Computed properties of Nb6CN5 (P-6m2)

The starting structure is that of NbN (P-6m2), with 1/6 of the N replaced by C in one ordered arrangement.

How was it computed?
Structure relaxed by r2SCAN in a DFT program. Relaxed separately: the hybrid HSE06.

Computing times, on virtual CPUs of a shared AMD EPYC server
Method | k-points | One run
r2SCAN | 13×13×2 | 54 s on 1 CPU
r2SCAN+SOC | 13×13×2 | 2.6 min on 1 CPU
HSE06 | 12×12×2 | 51 s on 6 CPUs
PBEsol+DMFT (w2dynamics) | 16×16×2 | not given
One run is the wall time to compute the 12-atom cell from scratch, at fixed geometry with those k-points, plus any analysis of its bands, orbitals and charges, which differs between methods. DMFT's k-points and times are for primitive cells, which can have fewer atoms, and one run covers its bands and all the iterations of its loop.

The formation energy's elemental references include diamond-cubic C. The resistivity is only the part that phonons cause in a perfect, ordered crystal, by the Boltzmann equation with harmonic phonons and no thermal expansion. In tests, half of 74 compounds measured 1.1 to 2 times r2SCAN's value, or 1.2 to 2.1 times PBEsol's, in part from their defects. A quarter measured more, carbides often several times as much, and a few about a third less than was computed. The mean over directions is the inverse of the mean conductivity, and is near a polycrystal's value. HSE06 tends to make a metal's bands too wide and its moments too large, so a GGA is often nearer to measurement.

What does the calculation predict?
Property | Method and value
Formation energy (eV/atom) | r2SCAN gives −1.172, HSE06 gives −1.125
Volume per atom (Å³) | r2SCAN gives 10.96, HSE06 gives 10.76
Resistivity from phonons at 300 K (mean over directions), in μΩ cm | r2SCAN gives 24.8

It has no band gap in r2SCAN, and the states at the Fermi level are mainly Nb d. It has none in HSE06 either. Dynamical mean-field theory (PBEsol+DMFT in w2dynamics; U = 3.1 eV and J = 0.48 eV on Nb d; a static U of 6 eV on N p) describes the paramagnet at 600 K. Such results depend on U and J, and some true Mott insulators stay metals. The paramagnet is a Fermi liquid. It has a mass enhancement of 1.1 and no large unscreened d moment.

What is known of its stability?
At 0 K, r2SCAN finds no imaginary vibration in a supercell of 600 atoms.

Where are the atoms?
The crystal is hexagonal (P-6m2). Its primitive cell in POSCAR format:
Nb6CN5
1.0
2.9692 0 0
-1.4846 2.5714 0
0 0 17.2221
C N Nb
1 5 6
Direct
0 0 0
0 0 0.8311
0 0 0.1689
0 0 0.3339
0 0 0.5
0 0 0.6661
0.3333 0.6667 0.9176
0.3333 0.6667 0.0824
0.3333 0.6667 0.25
0.3333 0.6667 0.4166
0.3333 0.6667 0.5834
0.3333 0.6667 0.75